Relaxed structures: Ni3InSn5

One point defect at a time was put into Ni3InSn5: Sn vacancy (next to 6 Ni); N interstitial. The perfect cell has 27 atoms. Its lattice was held, and the atoms relaxed.

Ni3InSn5 (P6/mmm), relaxed in r2SCAN:
{"group": "P6/mmm", "cell": {"a": 5.17, "c": 8.111}, "sites": [["In", "1b", 0, 0, 0.5], ["Ni", "3f", 0, 0.5, 0], ["Sn", "1a", 0, 0, 0], ["Sn", "4h", "1/3", "2/3", 0.2767]]}

Ni3InSn5 (P6/mmm), relaxed in PBEsol (doubtful: it relaxed to a cell whose proportions differ from the given one's by over 8%):
{"group": "P6/mmm", "cell": {"a": 5.215, "c": 7.575}, "sites": [["In", "1b", 0, 0, 0.5], ["Ni", "3f", 0, 0.5, 0], ["Sn", "1a", 0, 0, 0], ["Sn", "4h", "1/3", "2/3", 0.2889]]}

A neutral Sn vacancy (next to 6 Ni) in Ni3InSn5 (P6/mmm), 27-atom cell, relaxed in r2SCAN:
{"group": "R-3m", "cell": {"a": 8.955, "c": 24.333}, "sites": [["In", "3b", 0, 0, 0.5], ["In", "6c", 0, 0, 0.1662], ["Ni", "9e", 0, 0.5, 0], ["Ni", "18h", 0.0053, 0.5027, 0.3334], ["Sn", "6c", 0, 0, 0.3331], ["Sn", "36i", 0.0001, 0.3307, 0.0899]]}

A neutral Sn vacancy (next to 6 Ni) in Ni3InSn5 (P6/mmm), 27-atom cell, relaxed in PBEsol (doubtful: it relaxed to a cell whose proportions differ from the given one's by over 8%):
{"group": "R-3m", "cell": {"a": 9.033, "c": 22.725}, "sites": [["In", "3b", 0, 0, 0.5], ["In", "6c", 0, 0, 0.1657], ["Ni", "9e", 0, 0.5, 0], ["Ni", "18h", 0.0071, 0.5035, 0.3333], ["Sn", "6c", 0, 0, 0.3338], ["Sn", "36i", 0, 0.3311, 0.0947]]}

A neutral N interstitial in Ni3InSn5 (P6/mmm), 27-atom cell, relaxed in r2SCAN:
28
Lattice="-7.7549 4.4773 0 0 -8.9546 0 -2.585 -4.4773 8.1112" pbc="T T T"
Sn -5.077 -0.055 0.013
Ni -5.062 -4.501 0.112
Sn -2.493 -4.531 0.14
Ni -3.795 -2.275 0.114
Ni -1.233 -2.291 0.111
Ni -6.352 2.154 0.148
Sn -2.488 -7.48 2.181
Sn -7.695 -1.533 2.183
Sn -5.074 -6 2.318
Sn -5.131 -2.991 2.29
Sn -2.507 -1.476 2.29
Sn -7.684 1.447 2.319
In -2.52 -4.483 3.782
In -5.06 -0.073 4.046
In -7.843 -4.223 4.143
N -1.989 -5.402 5.668
Sn -2.48 -10.484 5.83
Sn -5.101 -3.044 5.829
Sn -2.646 -7.461 5.939
Sn -7.623 -7.423 5.918
Sn -5.176 -6.014 5.918
Sn -7.631 -1.383 5.936
Sn -10.214 -0.111 7.726
Ni -3.783 -11.251 8.009
Ni -8.978 -6.76 8.08
Ni -10.247 -4.514 8.099
Ni -5.075 -4.507 8.08
Ni -6.385 -2.284 8.097

A neutral N interstitial in Ni3InSn5 (P6/mmm), 27-atom cell, relaxed in PBEsol (doubtful: it relaxed to a cell whose proportions differ from the given one's by over 8%):
28
Lattice="-7.8228 4.5165 0 0 -9.0329 0 -2.6076 -4.5165 7.5751" pbc="T T T"
Sn -5.122 -0.054 0.031
Ni -5.11 -4.538 0.085
Ni -3.833 -2.285 0.106
Ni -1.243 -2.307 0.085
Ni -6.402 2.163 0.11
Sn -2.517 -4.566 0.167
Sn -2.51 -7.543 2.169
Sn -5.126 -6.053 2.236
Sn -5.199 -3.011 2.221
Sn -7.767 -1.547 2.169
Sn -2.519 -1.466 2.222
Sn -7.745 1.463 2.236
In -2.583 -4.452 3.418
In -5.128 -9.075 3.789
In -7.802 -4.445 3.892
N -2.025 -5.418 5.237
Sn -2.51 -10.576 5.377
Sn -7.698 -7.501 5.449
Sn -2.633 -7.52 5.423
Sn -5.205 -6.064 5.45
Sn -5.139 -3.062 5.376
Sn -7.723 -1.423 5.423
Sn -10.309 -0.103 7.261
Ni -3.82 -11.345 7.51
Ni -9.07 -6.818 7.564
Ni -10.338 -4.552 7.564
Ni -5.112 -4.534 7.565
Ni -6.442 -2.302 7.563
